Monoclinic TiPtSiGe from first principles

This crystal was modelled from TiPtGe2 (Pmn21; itself made from PtSi by substitution) by making a 1 + 1 superlattice of Ge and Si (100) planes (on the ordered crystal's own axes).

Method
The geometry is from PBEsol (VASP, 500 eV cutoff) under symmetry constraints. Values from the machine-learned potential PET-OMAD-S and LAK (VASP) follow a separate relaxation.

Computing times, on virtual CPUs of a shared server
Method | k-points | One run
PBEsol (VASP) | 10×7×6 | 1.8 min on 4 CPUs
LAK (VASP) | 10×7×6 | 2.4 min on 6 CPUs
PET-OMAD-S | n/a | under 1 s on 1 CPU
One run is the wall time to compute the 8-atom cell from scratch, at fixed geometry with those k-points, plus any analysis of its bands, orbitals and charges, which differs between methods.

The density of states is a broadened average over interpolated bands, and can be 20% or more from the value at the Fermi level itself.

Structure
The crystal is monoclinic (Pm). Its primitive cell in extended XYZ format, in Å:
8
Lattice="0 0 3.617 5.5319 0.0569 0 0.0634 6.2593 0" pbc="T T T"
Ti 4.33 4.288 1.808
Ti 1.255 1.152 0
Si 4.958 0.525 1.808
Si 2.358 2.68 1.808
Ge 3.298 5.807 0
Ge 0.615 3.607 0
Pt 4.094 2.03 0
Pt 1.473 5.176 1.808

Properties
Property | PBEsol | PET-OMAD-S | LAK
Formation energy (eV/atom) | −0.598 | −0.585 | −0.477
Volume per atom (Å³) | 15.65 | 15.69 | 16.36
Bulk modulus (GPa) | n/a | 146 | n/a
Density of states within 0.4 eV of E_F (states/eV per atom) | 0.43 | n/a | 0.37

It has no band gap in PBEsol, and the states at the Fermi level are mainly Ti d and Pt d.

Stability
At 0 K, PET-OMAD-S finds no imaginary vibration in a supercell of 64 atoms.